Relaxed structures: HfNiGe

One point defect at a time was put into HfNiGe: Ni vacancy; Ge vacancy; Ni interstitial. The perfect cell has 24 atoms. Its lattice was held, and the atoms relaxed.

A neutral Ni vacancy in HfNiGe (F-43m), 24-atom cell, relaxed in r2SCAN:
{"group": "F-43m", "cell": {"a": 11.637}, "sites": [["Ge", "16e", 0.1228, 0.1228, 0.8772], ["Ge", "16e", 0.1228, 0.1228, 0.3772], ["Hf", "16e", 0.1261, 0.1261, 0.1261], ["Hf", "16e", 0.1336, 0.1336, 0.6336], ["Ni", "4c", 0.25, 0.25, 0.25], ["Ni", "24f", 0, 0, 0.2524]]}

A neutral Ni vacancy in HfNiGe (F-43m), 24-atom cell, relaxed in PBEsol:
{"group": "F-43m", "cell": {"a": 11.584}, "sites": [["Ge", "16e", 0.1225, 0.1225, 0.8775], ["Ge", "16e", 0.1226, 0.1226, 0.3774], ["Hf", "16e", 0.1263, 0.1263, 0.1263], ["Hf", "16e", 0.1342, 0.1342, 0.6342], ["Ni", "4c", 0.25, 0.25, 0.25], ["Ni", "24f", 0, 0, 0.2524]]}

A neutral Ge vacancy in HfNiGe (F-43m), 24-atom cell, relaxed in r2SCAN:
{"group": "F-43m", "cell": {"a": 11.637}, "sites": [["Ge", "4c", 0.25, 0.25, 0.25], ["Ge", "24f", 0, 0, 0.2478], ["Hf", "4a", 0, 0, 0], ["Hf", "4b", 0, 0, 0.5], ["Hf", "24g", 0.0008, 0.25, 0.75], ["Ni", "16e", 0.1215, 0.1215, 0.6215], ["Ni", "16e", 0.1254, 0.1254, 0.1254]]}

A neutral Ge vacancy in HfNiGe (F-43m), 24-atom cell, relaxed in PBEsol:
{"group": "F-43m", "cell": {"a": 11.584}, "sites": [["Ge", "4c", 0.25, 0.25, 0.25], ["Ge", "24f", 0, 0, 0.2477], ["Hf", "4a", 0, 0, 0], ["Hf", "4b", 0, 0, 0.5], ["Hf", "24g", 0.001, 0.25, 0.75], ["Ni", "16e", 0.1217, 0.1217, 0.6217], ["Ni", "16e", 0.1255, 0.1255, 0.1255]]}

A neutral Ni interstitial in HfNiGe (F-43m), 24-atom cell, relaxed in r2SCAN:
{"group": "F-43m", "cell": {"a": 11.637}, "sites": [["Ge", "16e", 0.1236, 0.1236, 0.3764], ["Ge", "16e", 0.1256, 0.1256, 0.8744], ["Hf", "16e", 0.1257, 0.1257, 0.6257], ["Hf", "16e", 0.1287, 0.1287, 0.1287], ["Ni", "4a", 0, 0, 0], ["Ni", "4c", 0.25, 0.25, 0.25], ["Ni", "4d", 0.25, 0.25, 0.75], ["Ni", "24f", 0, 0, 0.25]]}

A neutral Ni interstitial in HfNiGe (F-43m), 24-atom cell, relaxed in PBEsol:
{"group": "F-43m", "cell": {"a": 11.584}, "sites": [["Ge", "16e", 0.1235, 0.1235, 0.3765], ["Ge", "16e", 0.1258, 0.1258, 0.8742], ["Hf", "16e", 0.1256, 0.1256, 0.6256], ["Hf", "16e", 0.1288, 0.1288, 0.1288], ["Ni", "4a", 0, 0, 0], ["Ni", "4c", 0.25, 0.25, 0.25], ["Ni", "4d", 0.25, 0.25, 0.75], ["Ni", "24f", 0, 0, 0.2497]]}
